Relaxed structures: Nb4SnSe8

Films of Nb4SnSe8 with (001) faces were cut to different thicknesses. Each has the bulk's composition, and bare surfaces. Indices refer to the conventional cell of the ordered crystal (F-43m). The in-plane lattice was held at the bulk's, and all atoms relaxed.

The (001) surface of Nb4SnSe8 (F-43m), 5.3 Å film, relaxed in r2SCAN:
13
Lattice="7.5371 0 0 0 7.5371 0 0 0 15.996" pbc="T T F"
Se 1.739 0 6.257
Se 5.798 0 6.257
Se 1.633 3.769 6.563
Se 5.904 3.769 6.563
Nb 0 1.649 7.161
Nb 0 5.888 7.161
Sn 3.769 3.769 7.998
Nb 1.649 0 8.835
Nb 5.888 0 8.835
Se 3.769 1.633 9.433
Se 3.769 5.904 9.433
Se 0 1.739 9.739
Se 0 5.798 9.739

The (001) surface of Nb4SnSe8 (F-43m), 5.3 Å film, relaxed in PBEsol:
13
Lattice="7.446 0 0 0 7.446 0 0 0 15.996" pbc="T T F"
Se 1.803 0 6.339
Se 5.643 0 6.339
Se 1.55 3.723 6.436
Se 5.896 3.723 6.436
Nb 0 1.655 7.129
Nb 0 5.791 7.129
Sn 3.723 3.723 7.998
Nb 1.655 0 8.867
Nb 5.791 0 8.867
Se 3.723 1.55 9.56
Se 3.723 5.896 9.56
Se 0 1.803 9.657
Se 0 5.643 9.657

The (001) surface of Nb4SnSe8 (F-43m), 10.5 Å film, relaxed in r2SCAN:
26
Lattice="7.5371 0 0 0 7.5371 0 0 0 21.2569" pbc="T T F"
Se 1.665 3.769 6.422
Se 5.873 3.769 6.422
Se 1.814 0 6.485
Se 5.723 0 6.485
Nb 0 1.691 7.102
Nb 0 5.846 7.102
Sn 3.769 3.769 7.94
Nb 1.412 0 9.044
Nb 6.125 0 9.044
Se 3.769 1.657 9.417
Se 3.769 5.88 9.417
Se 0 2.072 9.518
Se 0 5.465 9.518
Se 1.696 3.769 11.739
Se 5.841 3.769 11.739
Se 2.111 0 11.84
Se 5.426 0 11.84
Nb 3.769 2.357 12.213
Nb 3.769 5.181 12.213
Sn 0 0 13.317
Nb 2.077 3.769 14.155
Nb 5.46 3.769 14.155
Se 3.769 1.954 14.772
Se 0 2.104 14.835
Se 0 5.433 14.835
Se 3.769 5.583 14.772

The (001) surface of Nb4SnSe8 (F-43m), 10.5 Å film, relaxed in PBEsol:
26
Lattice="7.446 0 0 0 7.446 0 0 0 21.2569" pbc="T T F"
Se 1.519 3.723 6.361
Se 5.927 3.723 6.361
Se 1.864 0 6.589
Se 5.582 0 6.589
Nb 0 1.657 7.146
Nb 0 5.789 7.146
Sn 3.723 3.723 7.842
Nb 1.451 0 9.118
Nb 5.995 0 9.118
Se 3.723 1.615 9.457
Se 3.723 5.831 9.457
Se 0 2.043 9.561
Se 0 5.403 9.561
Se 1.68 3.723 11.696
Se 5.766 3.723 11.696
Se 2.108 0 11.8
Se 5.338 0 11.8
Nb 3.723 2.272 12.139
Nb 3.723 5.174 12.139
Sn 0 0 13.415
Nb 2.066 3.723 14.111
Nb 5.38 3.723 14.111
Se 3.723 1.859 14.668
Se 3.723 5.587 14.668
Se 0 2.204 14.896
Se 0 5.242 14.896

The (001) surface of Nb4SnSe8 (F-43m), 15.8 Å film, relaxed in r2SCAN:
39
Lattice="7.5371 0 0 0 7.5371 0 0 0 26.5178" pbc="T T F"
Se 1.646 3.769 6.367
Se 5.892 3.769 6.367
Se 1.81 0 6.456
Se 5.728 0 6.456
Nb 0 1.697 7.082
Nb 0 5.84 7.082
Sn 3.769 3.769 7.874
Nb 1.402 0 9.014
Nb 6.135 0 9.014
Se 3.769 1.656 9.375
Se 3.769 5.881 9.375
Se 0 2.082 9.507
Se 0 5.455 9.507
Se 2.103 0 11.757
Se 5.435 0 11.757
Se 1.732 3.769 11.907
Se 5.805 3.769 11.907
Nb 3.769 2.312 12.102
Nb 3.769 5.226 12.102
Sn 0 0 13.259
Nb 2.312 3.769 14.416
Nb 5.226 3.769 14.416
Se 3.769 1.732 14.611
Se 3.769 5.805 14.611
Se 0 2.103 14.76
Se 0 5.435 14.76
Se 2.082 0 17.011
Se 5.455 0 17.011
Se 1.656 3.769 17.143
Se 5.881 3.769 17.143
Nb 0 1.402 17.504
Nb 0 6.135 17.504
Sn 3.769 3.769 18.644
Nb 1.697 0 19.436
Nb 5.84 0 19.436
Se 0 1.81 20.061
Se 0 5.728 20.061
Se 3.769 1.646 20.151
Se 3.769 5.892 20.151

The (001) surface of Nb4SnSe8 (F-43m), 15.8 Å film, relaxed in PBEsol:
39
Lattice="7.446 0 0 0 7.446 0 0 0 26.5178" pbc="T T F"
Se 1.539 3.723 6.376
Se 5.906 3.723 6.376
Se 1.831 0 6.567
Se 5.615 0 6.567
Nb 0 1.674 7.162
Nb 0 5.772 7.162
Sn 3.723 3.723 7.853
Nb 1.426 0 9.098
Nb 6.02 0 9.098
Se 3.723 1.626 9.449
Se 3.723 5.82 9.449
Se 0 2.063 9.581
Se 0 5.383 9.581
Se 2.125 0 11.763
Se 5.321 0 11.763
Se 1.712 3.723 11.878
Se 5.734 3.723 11.878
Nb 3.723 2.23 12.155
Nb 3.723 5.216 12.155
Sn 0 0 13.259
Nb 2.23 3.723 14.363
Nb 5.216 3.723 14.363
Se 3.723 1.712 14.64
Se 3.723 5.734 14.64
Se 0 2.125 14.755
Se 0 5.321 14.755
Se 2.063 0 16.937
Se 5.383 0 16.937
Se 1.626 3.723 17.069
Se 5.82 3.723 17.069
Nb 0 1.426 17.42
Nb 0 6.02 17.42
Sn 3.723 3.723 18.665
Nb 1.674 0 19.356
Nb 5.772 0 19.356
Se 0 1.831 19.951
Se 0 5.615 19.951
Se 3.723 1.539 20.142
Se 3.723 5.906 20.142
